Relaxed structures: Ca2LaNbO6

In Ca2LaNbO6, one O atom in 18 (next to 2 Ca, 1 La and 1 Nb) was replaced by P or S. All runs used one cell of 30 atoms, in which the atoms and the lattice relaxed.

Ca2LaNbO6 (R3), relaxed in HSE06:
{"group": "R3", "cell": {"a": 5.759, "c": 14.99}, "sites": [["Ca", "3a", 0, 0, 0.5037], ["Ca", "3a", 0, 0, 0.9999], ["La", "3a", 0, 0, 0.7761], ["Nb", "3a", 0, 0, 0.2897], ["O", "9b", 0.0079, 0.7344, 0.3818], ["O", "9b", 0.0617, 0.3512, 0.8948]]}

Ca2LaNbO6 (R3), relaxed in PBEsol:
{"group": "R3", "cell": {"a": 5.741, "c": 14.853}, "sites": [["Ca", "3a", 0, 0, 0.0001], ["Ca", "3a", 0, 0, 0.5042], ["La", "3a", 0, 0, 0.7763], ["Nb", "3a", 0, 0, 0.2895], ["O", "9b", 0.0049, 0.7328, 0.3824], ["O", "9b", 0.0593, 0.3476, 0.8939]]}

P substituting for O (next to 2 Ca, 1 La and 1 Nb) in Ca2LaNbO6 (R3), 1 in 18, spin-polarized, relaxed in HSE06:
30
Lattice="-5.7452 -0.0135 -0.2651 2.8606 -5.013 0.0317 0.6885 0.2997 16.0998" pbc="T T T"
O -4.631 -1.743 0.42
O -2.3 -3.084 0.458
O -2.3 -0.416 0.546
La -0.239 -3.455 1.381
Ca -3.182 -1.794 2.29
O -1.502 -4.778 3.085
O 1.548 -3.809 3.184
O -0.951 -1.792 3.268
Nb -0.355 -0.209 4.017
Ca -0.322 -3.705 4.951
O -1.414 0.091 5.534
P -4.649 -1.249 5.811
O -1.643 -3.404 6.695
La -1.825 -1.404 7.316
Ca -1.97 -4.636 8.49
O -3.24 -2.764 9.18
O 0.202 -4.563 9.261
O -0.229 -1.621 9.332
Nb 0.782 -3.002 10.23
Ca -2.125 -1.335 10.775
O -0.861 -3.096 11.551
O 1.527 -4.345 11.651
O 1.427 -1.623 11.695
La -2.211 -4.719 12.408
Ca 0.611 -3.048 13.423
O -2.984 -2.967 14.21
O -0.604 -1.197 14.339
O -3.302 -0.019 14.259
Nb -2.329 -1.425 15.181
Ca 0.522 0.254 15.97

P substituting for O (next to 2 Ca, 1 La and 1 Nb) in Ca2LaNbO6 (R3), 1 in 18, spin-polarized, relaxed in PBEsol:
30
Lattice="-5.7222 -0.0041 -0.2509 2.8569 -4.9902 0.0389 0.6544 0.2549 15.9139" pbc="T T T"
O -4.596 -1.708 0.445
O -2.289 -3.069 0.487
O -2.257 -0.419 0.57
La -0.218 -3.433 1.379
Ca -3.153 -1.772 2.313
O -1.468 -4.752 3.052
O 1.55 -3.763 3.171
O -0.935 -1.81 3.239
Nb -0.345 -0.211 3.992
Ca -0.309 -3.661 4.884
O -1.468 0.079 5.491
P -4.662 -1.176 5.772
O -1.669 -3.435 6.603
La -1.876 -1.409 7.237
Ca -1.994 -4.636 8.419
O 0.188 -4.606 9.126
O -3.238 -2.761 9.051
O -0.273 -1.646 9.201
Nb 0.753 -3.024 10.101
Ca -2.143 -1.366 10.657
O -0.882 -3.116 11.418
O 1.499 -4.369 11.518
O 1.406 -1.661 11.561
La -2.224 -4.73 12.299
Ca 0.593 -3.073 13.28
O -2.997 -3.009 14.053
O -3.315 -0.037 14.098
O -0.6 -1.23 14.173
Nb -2.337 -1.454 15.029
Ca 0.502 0.21 15.801

P substituting for O (next to 2 Ca, 1 La and 1 Nb) in Ca2LaNbO6 (R3), 1 in 18, spin-polarized, relaxed in r2SCAN:
30
Lattice="-5.7596 -0.0124 -0.2665 2.8681 -5.0168 0.0462 0.6978 0.2571 16.0187" pbc="T T T"
O -2.34 -3.09 0.488
O -4.644 -1.706 0.451
O -2.287 -0.432 0.574
La -0.243 -3.446 1.352
Ca -3.195 -1.786 2.33
O -1.5 -4.752 3.075
O 1.536 -3.815 3.167
O -0.95 -1.803 3.263
Nb -0.349 -0.201 3.998
Ca -0.297 -3.696 4.9
O 1.467 -4.896 5.572
P -4.621 -1.282 5.762
O -1.632 -3.443 6.642
La -1.831 -1.424 7.268
Ca -1.972 -4.678 8.438
O -3.233 -2.807 9.12
O 0.204 -4.621 9.203
O -0.227 -1.654 9.279
Nb 0.789 -3.045 10.173
Ca -2.128 -1.379 10.719
O -0.862 -3.132 11.5
O 1.526 -4.398 11.603
O 1.446 -1.673 11.645
La -2.217 -4.761 12.361
Ca 0.615 -3.091 13.367
O -3.012 -3.016 14.158
O -3.303 -0.035 14.201
O -0.59 -1.25 14.281
Nb -2.333 -1.462 15.129
Ca 0.524 0.217 15.9

S substituting for O (next to 2 Ca, 1 La and 1 Nb) in Ca2LaNbO6 (R3), 1 in 18, relaxed in HSE06:
30
Lattice="-5.7772 0.0717 -0.1182 2.9506 -5.0226 0.1491 0.3056 -0.2698 15.6012" pbc="T T T"
Ca 2.907 -5.007 0.229
O -4.475 -1.587 0.609
O -2.155 -2.914 0.724
O -2.162 -0.276 0.694
La -0.065 -3.281 1.599
Ca -2.913 -1.553 2.688
O -1.283 -4.721 3.33
O 1.753 -3.662 3.315
O -0.567 -1.588 3.326
Nb 2.736 -4.885 4.379
Ca -0.117 -3.426 4.866
O -1.866 -0.177 5.27
O -2.33 -3.379 5.421
S 0.673 -1.291 6.374
La -2.339 -1.69 6.933
Ca -5.325 -0.201 8.846
O -3.641 -3.279 8.887
O -3.038 -0.193 8.853
O -0.681 -2.325 9.005
Nb 0.461 -3.584 9.885
Ca -2.472 -1.921 10.502
O -1.188 -3.802 11.207
O 1.047 -2.139 11.227
O 1.393 -4.882 11.281
La -5.456 -0.191 12.319
Ca 0.378 -3.586 13.113
O -3.557 -0.466 13.946
O -3.272 -3.448 13.992
O -0.857 -1.752 14.02
Nb -2.601 -1.867 14.973

S substituting for O (next to 2 Ca, 1 La and 1 Nb) in Ca2LaNbO6 (R3), 1 in 18, relaxed in PBEsol:
30
Lattice="-5.7501 0.0712 -0.1102 2.9365 -5.0118 0.1345 0.2871 -0.2398 15.403" pbc="T T T"
Ca 2.907 -4.997 0.244
O -4.444 -1.555 0.639
O -2.114 -0.3 0.731
O -2.168 -2.92 0.753
La -0.049 -3.284 1.545
Ca -2.886 -1.554 2.725
O -1.28 -4.7 3.25
O 1.724 -3.643 3.249
O -0.542 -1.616 3.261
Nb 2.72 -4.893 4.298
Ca -0.126 -3.419 4.795
O -1.924 -0.23 5.138
O -2.336 -3.368 5.348
S 0.634 -1.269 6.288
La -2.35 -1.685 6.854
O -3.617 -3.228 8.73
O -3.048 -0.173 8.722
Ca -5.325 -0.171 8.77
O -0.714 -2.274 8.857
Nb 0.445 -3.543 9.723
Ca -2.471 -1.884 10.374
O 1.393 -4.837 11.107
O -1.195 -3.763 11.053
O 1.031 -2.089 11.063
La -5.435 -0.161 12.197
Ca 0.368 -3.544 12.93
O -3.285 -3.423 13.822
O -3.545 -0.405 13.784
O -0.836 -1.735 13.851
Nb -2.594 -1.837 14.812

S substituting for O (next to 2 Ca, 1 La and 1 Nb) in Ca2LaNbO6 (R3), 1 in 18, relaxed in r2SCAN:
30
Lattice="-5.7906 0.0725 -0.114 2.958 -5.0355 0.1411 0.2966 -0.2536 15.533" pbc="T T T"
Ca 2.922 -5.023 0.248
O -4.473 -1.563 0.637
O -2.136 -0.302 0.726
O -2.187 -2.932 0.751
La -0.056 -3.298 1.55
Ca -2.911 -1.562 2.733
O -1.291 -4.726 3.284
O 1.741 -3.669 3.273
O -0.555 -1.608 3.288
Nb 2.738 -4.906 4.33
Ca -0.124 -3.431 4.826
O -1.912 -0.207 5.196
O -2.351 -3.367 5.366
S 0.657 -1.275 6.341
La -2.36 -1.697 6.904
O -3.644 -3.262 8.822
Ca -5.351 -0.182 8.844
O -3.059 -0.182 8.811
O -0.702 -2.306 8.952
Nb 0.457 -3.573 9.818
Ca -2.481 -1.906 10.465
O 1.408 -4.876 11.214
O -1.197 -3.796 11.153
O 1.046 -2.117 11.164
La -5.469 -0.174 12.297
Ca 0.376 -3.577 13.041
O -3.309 -3.446 13.947
O -3.558 -0.423 13.907
O -0.846 -1.764 13.974
Nb -2.609 -1.859 14.936
